Orthorhombic In5GaP5Bi from first principles

This crystal was modelled from In5GaP5Sb (Pmm2; itself made from InP by substitution) by replacing Sb by Bi.

We optimised the atoms and lattice with plane-wave r2SCAN in our DFT code, keeping the symmetry. For comparison we relaxed it with PBEsol (our DFT code).

Computing times, on virtual CPUs of a shared AMD EPYC server
Method | k-points | One run
r2SCAN (our DFT code) | 7×7×2 | 1.9 min on 1 CPU
PBEsol (our DFT code) | 7×7×2 | 62 s on 1 CPU
TPSS (VASP) | 7×7×2 | not given
TASK (VASP) | 7×7×2 | not given
HSE06 (our DFT code) | 7×7×2 | 93 s on 6 CPUs
One run is the wall time to compute the 12-atom cell from scratch, at fixed geometry with those k-points, plus any analysis of its bands, orbitals and charges, which differs between methods.

The formation energy's elemental references include orthorhombic P. For the thermal conductivity, force constants were fitted to randomly displaced supercells, with k-meshes of their own, for the phonons' Boltzmann equation with three-phonon, four-phonon and isotope scattering. The crystal is perfect, ordered and at its 0 K volume, and conduction and scattering by electrons are left out. With r2SCAN or PBEsol, half of about 90 measured crystals came within a fifth and nine in ten within a factor of 2, not counting the softest and most anharmonic, for which no value is given. Where a gap was too narrow for Born charges, long-range dipole forces are left out, which in tests changed a value by up to about 10%. A random alloy can conduct several times less than an ordered one, and tens of times less if its masses differ widely. A learned potential lacks long-range dipole forces, and is typically 10 to 25% from DFT.

Orthorhombic, Pmm2 (No. 25), with a = 4.207 Å, b = 4.208 Å, c = 18.030 Å
P 1b (0, 1/2, 0.7362), 1c (1/2, 0, 0.5732), 1b (0, 1/2, 0.4106), 1c (1/2, 0, 0.2477), 1b (0, 1/2, 0.1096)
Ga 1d (1/2, 1/2, 0.1789)
In 1a (0, 0, 0.0276), 1d (1/2, 1/2, 0.8178), 1a (0, 0, 0.6544), 1d (1/2, 1/2, 0.4919), 1a (0, 0, 0.3294)
Bi 1c (1/2, 0, 0.9227)

At 0 K, r2SCAN finds no imaginary vibration at the zone centre.

Formation energy (eV/atom): r2SCAN gives −0.285, PBEsol gives −0.139
Volume per atom (Å³): r2SCAN gives 26.60, PBEsol gives 26.23
Mean lattice thermal conductivity at 300 K (W/(m K)): r2SCAN gives 5.9, PBEsol gives 4.1
Bulk modulus (GPa): PBEsol gives 61

It has no band gap in r2SCAN. It has none in HSE06 either.